Relaxed structures: BiPTe2S4

Hydrostatic pressure was applied to BiPTe2S4. The atoms and the lattice relaxed at each pressure.

BiPTe2S4 (P1), at 2 GPa, relaxed in PBEsol (VASP):
8
Lattice="-0.6901 -1.0963 4.4522 5.2477 -0.7181 -0.4005 -1.6224 8.7584 -0.0944" pbc="T T T"
Te -0.565 3.479 -0.014
S 3.336 6.192 -0.017
Bi 1.122 7.166 1.228
S -0.445 1.132 1.404
Te 1.326 4.018 1.978
S -0.614 4.617 3.343
P 2.913 7.041 3.583
S 1.322 -0.72 3.835

BiPTe2S4 (P1), at 8 GPa, relaxed in PBEsol (VASP):
8
Lattice="-0.5098 -0.8823 3.8988 5.158 -0.6819 -0.1813 -1.5677 8.449 0.1949" pbc="T T T"
Te 4.453 2.699 -0.024
S 3.421 5.95 0.438
S 4.538 0.461 1.203
Bi 0.928 6.936 1.496
Te 1.691 3.564 1.755
S -0.142 4.701 3.011
P 4.589 -1.46 3.332
S 1.428 -0.187 3.517
